Relaxed structures: CO2

The crystal structure of CO2 was changed from R-3c to fluorite, P42/mnm, P41212 or Cmce. The composition was held, and the atoms and the lattice relaxed within each structure's symmetry.

CO2 (R-3c), relaxed in LDA (CP2K):
{"group": "R-3c", "cell": {"a": 9.404, "c": 11.613}, "sites": [["C", "6b", 0, 0, 0], ["C", "18e", 0, 0.2528, 0.75], ["O", "12c", 0, 0, 0.1004], ["O", "36f", 0.0146, 0.4799, 0.3775]]}

CO2 (Cmce), relaxed in r2SCAN+rVV10 (our DFT code) (doubtful):
{"group": "Cmce", "cell": {"a": 5.285, "b": 4.755, "c": 6.433}, "sites": [["C", "4a", 0, 0, 0], ["O", "8f", 0, 0.1964, 0.8929]]}

CO2 (Cmce), relaxed in rev-vdW-DF2 (VASP):
{"group": "Cmce", "cell": {"a": 5.383, "b": 4.885, "c": 6.49}, "sites": [["C", "4a", 0, 0, 0], ["O", "8f", 0, 0.1946, 0.8937]]}
